Relaxed structures: Bi2Se

In Bi2Se, one Se atom in 12 (6-fold site) was replaced by P, Cl or Te. All runs used one cell of 36 atoms, in which the atoms and the lattice relaxed.

P substituting for Se (6-fold site) in Bi2Se (P-3m1), 1 in 12, relaxed in PBEsol (our DFT code):
{"group": "P31m", "cell": {"a": 7.225, "c": 23.655}, "sites": [["Bi", "1a", 0, 0, 0.0465], ["Bi", "1a", 0, 0, 0.2948], ["Bi", "1a", 0, 0, 0.5435], ["Bi", "2b", "1/3", "2/3", 0.0505], ["Bi", "2b", "1/3", "2/3", 0.2947], ["Bi", "2b", "1/3", "2/3", 0.542], ["Bi", "3c", 0, 0.3141, 0.8627], ["Bi", "3c", 0, 0.3304, 0.131], ["Bi", "3c", 0, 0.6578, 0.9466], ["Bi", "3c", 0, 0.6677, 0.4618], ["Bi", "3c", 0, 0.6779, 0.7085], ["P", "1a", 0, 0, 0.7804], ["Se", "2b", "1/3", "2/3", 0.7801], ["Se", "3c", 0, 0.3327, 0.365], ["Se", "3c", 0, 0.3338, 0.6371], ["Se", "3c", 0, 0.6658, 0.2208]]}

P substituting for Se (6-fold site) in Bi2Se (P-3m1), 1 in 12, relaxed in LDA (CP2K):
{"group": "P31m", "cell": {"a": 7.246, "c": 23.208}, "sites": [["Bi", "1a", 0, 0, 0.4576], ["Bi", "1a", 0, 0, 0.705], ["Bi", "1a", 0, 0, 0.9515], ["Bi", "2b", "1/3", "2/3", 0.4588], ["Bi", "2b", "1/3", "2/3", 0.705], ["Bi", "2b", "1/3", "2/3", 0.9486], ["Bi", "3c", 0, 0.3186, 0.136], ["Bi", "3c", 0, 0.3322, 0.8698], ["Bi", "3c", 0, 0.6625, 0.0547], ["Bi", "3c", 0, 0.6664, 0.5374], ["Bi", "3c", 0, 0.6771, 0.2918], ["P", "1a", 0, 0, 0.2191], ["Se", "2b", "1/3", "2/3", 0.2209], ["Se", "3c", 0, 0.3322, 0.6341], ["Se", "3c", 0, 0.3338, 0.3639], ["Se", "3c", 0, 0.6664, 0.7789]]}

Cl substituting for Se (6-fold site) in Bi2Se (P-3m1), 1 in 12, relaxed in PBEsol (our DFT code):
{"group": "P31m", "cell": {"a": 7.273, "c": 23.91}, "sites": [["Bi", "1a", 0, 0, 0.4651], ["Bi", "1a", 0, 0, 0.7058], ["Bi", "1a", 0, 0, 0.945], ["Bi", "2b", "1/3", "2/3", 0.4623], ["Bi", "2b", "1/3", "2/3", 0.7056], ["Bi", "2b", "1/3", "2/3", 0.9459], ["Bi", "3c", 0, 0.3342, 0.0512], ["Bi", "3c", 0, 0.336, 0.5412], ["Bi", "3c", 0, 0.3489, 0.296], ["Bi", "3c", 0, 0.6627, 0.1287], ["Bi", "3c", 0, 0.6662, 0.8668], ["Cl", "1a", 0, 0, 0.2267], ["Se", "2b", "1/3", "2/3", 0.2223], ["Se", "3c", 0, 0.3341, 0.7778], ["Se", "3c", 0, 0.6633, 0.3633], ["Se", "3c", 0, 0.668, 0.6368]]}

Cl substituting for Se (6-fold site) in Bi2Se (P-3m1), 1 in 12, relaxed in r2SCAN (our DFT code):
{"group": "P31m", "cell": {"a": 7.401, "c": 24.485}, "sites": [["Bi", "1a", 0, 0, 0.4687], ["Bi", "1a", 0, 0, 0.7058], ["Bi", "1a", 0, 0, 0.9407], ["Bi", "2b", "1/3", "2/3", 0.4664], ["Bi", "2b", "1/3", "2/3", 0.7062], ["Bi", "2b", "1/3", "2/3", 0.9416], ["Bi", "3c", 0, 0.3332, 0.0542], ["Bi", "3c", 0, 0.3352, 0.5394], ["Bi", "3c", 0, 0.3521, 0.296], ["Bi", "3c", 0, 0.6639, 0.1261], ["Bi", "3c", 0, 0.6657, 0.8681], ["Cl", "1a", 0, 0, 0.227], ["Se", "2b", "1/3", "2/3", 0.2261], ["Se", "3c", 0, 0.3351, 0.7749], ["Se", "3c", 0, 0.6603, 0.3608], ["Se", "3c", 0, 0.6689, 0.6395]]}

Cl substituting for Se (6-fold site) in Bi2Se (P-3m1), 1 in 12, relaxed in LDA (CP2K):
{"group": "P31m", "cell": {"a": 7.274, "c": 23.549}, "sites": [["Bi", "1a", 0, 0, 0.4655], ["Bi", "1a", 0, 0, 0.7055], ["Bi", "1a", 0, 0, 0.944], ["Bi", "2b", "1/3", "2/3", 0.4631], ["Bi", "2b", "1/3", "2/3", 0.7055], ["Bi", "2b", "1/3", "2/3", 0.9448], ["Bi", "3c", 0, 0.3345, 0.0531], ["Bi", "3c", 0, 0.3351, 0.54], ["Bi", "3c", 0, 0.3482, 0.296], ["Bi", "3c", 0, 0.6639, 0.1284], ["Bi", "3c", 0, 0.6662, 0.8681], ["Cl", "1a", 0, 0, 0.225], ["Se", "2b", "1/3", "2/3", 0.2227], ["Se", "3c", 0, 0.3348, 0.7773], ["Se", "3c", 0, 0.6619, 0.3638], ["Se", "3c", 0, 0.6686, 0.6359]]}

Te substituting for Se (6-fold site) in Bi2Se (P-3m1), 1 in 12, relaxed in PBEsol (our DFT code):
{"group": "P31m", "cell": {"a": 7.267, "c": 23.914}, "sites": [["Bi", "1a", 0, 0, 0.4618], ["Bi", "1a", 0, 0, 0.7055], ["Bi", "1a", 0, 0, 0.9445], ["Bi", "2b", "1/3", "2/3", 0.4621], ["Bi", "2b", "1/3", "2/3", 0.7055], ["Bi", "2b", "1/3", "2/3", 0.9467], ["Bi", "3c", 0, 0.3212, 0.0496], ["Bi", "3c", 0, 0.3334, 0.5408], ["Bi", "3c", 0, 0.3427, 0.2975], ["Bi", "3c", 0, 0.6558, 0.1292], ["Bi", "3c", 0, 0.6638, 0.8666], ["Se", "2b", "1/3", "2/3", 0.224], ["Se", "3c", 0, 0.3328, 0.778], ["Se", "3c", 0, 0.6669, 0.6366], ["Se", "3c", 0, 0.6714, 0.3665], ["Te", "1a", 0, 0, 0.2175]]}

Te substituting for Se (6-fold site) in Bi2Se (P-3m1), 1 in 12, relaxed in r2SCAN (our DFT code):
{"group": "P31m", "cell": {"a": 7.398, "c": 24.44}, "sites": [["Bi", "1a", 0, 0, 0.4655], ["Bi", "1a", 0, 0, 0.7053], ["Bi", "1a", 0, 0, 0.9428], ["Bi", "2b", "1/3", "2/3", 0.465], ["Bi", "2b", "1/3", "2/3", 0.7062], ["Bi", "2b", "1/3", "2/3", 0.9414], ["Bi", "3c", 0, 0.3264, 0.053], ["Bi", "3c", 0, 0.3337, 0.538], ["Bi", "3c", 0, 0.3463, 0.2974], ["Bi", "3c", 0, 0.6657, 0.1269], ["Bi", "3c", 0, 0.6661, 0.8681], ["Se", "2b", "1/3", "2/3", 0.2278], ["Se", "3c", 0, 0.3377, 0.7753], ["Se", "3c", 0, 0.6684, 0.3641], ["Se", "3c", 0, 0.67, 0.6393], ["Te", "1a", 0, 0, 0.219]]}

Te substituting for Se (6-fold site) in Bi2Se (P-3m1), 1 in 12, relaxed in LDA (CP2K):
{"group": "P31m", "cell": {"a": 7.276, "c": 23.542}, "sites": [["Bi", "1a", 0, 0, 0.463], ["Bi", "1a", 0, 0, 0.7052], ["Bi", "1a", 0, 0, 0.9436], ["Bi", "2b", "1/3", "2/3", 0.4629], ["Bi", "2b", "1/3", "2/3", 0.7052], ["Bi", "2b", "1/3", "2/3", 0.9449], ["Bi", "3c", 0, 0.3241, 0.0509], ["Bi", "3c", 0, 0.3342, 0.54], ["Bi", "3c", 0, 0.3435, 0.2979], ["Bi", "3c", 0, 0.6588, 0.1279], ["Bi", "3c", 0, 0.6646, 0.8675], ["Se", "2b", "1/3", "2/3", 0.2245], ["Se", "3c", 0, 0.3328, 0.7775], ["Se", "3c", 0, 0.6671, 0.6356], ["Se", "3c", 0, 0.6719, 0.3676], ["Te", "1a", 0, 0, 0.2186]]}
